Relaxed structures: Au7In3Sn2Bi3

In Au7In3Sn2Bi3, every In atom was replaced by Pd or Ag. Each began in the structure of Au7In3Sn2Bi3, and the atoms and the lattice relaxed within its symmetry.

Au7In3Sn2Bi3 (P3m1), unstable to distortion according to a learned potential, relaxed in PBE (GPAW):
{"group": "P3m1", "cell": {"a": 4.625, "c": 20.461}, "sites": [["Au", "1a", 0, 0, 0.3459], ["Au", "1a", 0, 0, 0.9831], ["Au", "1b", "1/3", "2/3", 0.3995], ["Au", "1b", "1/3", "2/3", 0.7358], ["Au", "1c", "2/3", "1/3", 0.2927], ["Au", "1c", "2/3", "1/3", 0.6003], ["Au", "1c", "2/3", "1/3", 0.9224], ["Bi", "1b", "1/3", "2/3", 0.233], ["Bi", "1b", "1/3", "2/3", 0.5456], ["Bi", "1c", "2/3", "1/3", 0.133], ["In", "1b", "1/3", "2/3", 0.8795], ["In", "1c", "2/3", "1/3", 0.4389], ["In", "1c", "2/3", "1/3", 0.7811], ["Sn", "1a", 0, 0, 0.6678], ["Sn", "1b", "1/3", "2/3", 0.0413]]}

Au7Pd3Sn2Bi3 (P3m1), held on the lattice of Au7In3Sn2Bi3, relaxed in PBE (GPAW):
{"group": "P3m1", "cell": {"a": 4.626, "c": 20.456}, "sites": [["Au", "1a", 0, 0, 0.4272], ["Au", "1a", 0, 0, 0.9243], ["Au", "1b", "1/3", "2/3", 0.3898], ["Au", "1b", "1/3", "2/3", 0.6852], ["Au", "1c", "2/3", "1/3", 0.3353], ["Au", "1c", "2/3", "1/3", 0.6125], ["Au", "1c", "2/3", "1/3", 0.8834], ["Bi", "1b", "1/3", "2/3", 0.2459], ["Bi", "1b", "1/3", "2/3", 0.5392], ["Bi", "1c", "2/3", "1/3", 0.1658], ["Pd", "1b", "1/3", "2/3", 0.8246], ["Pd", "1c", "2/3", "1/3", 0.4751], ["Pd", "1c", "2/3", "1/3", 0.7459], ["Sn", "1a", 0, 0, 0.7743], ["Sn", "1b", "1/3", "2/3", 0.9716]]}
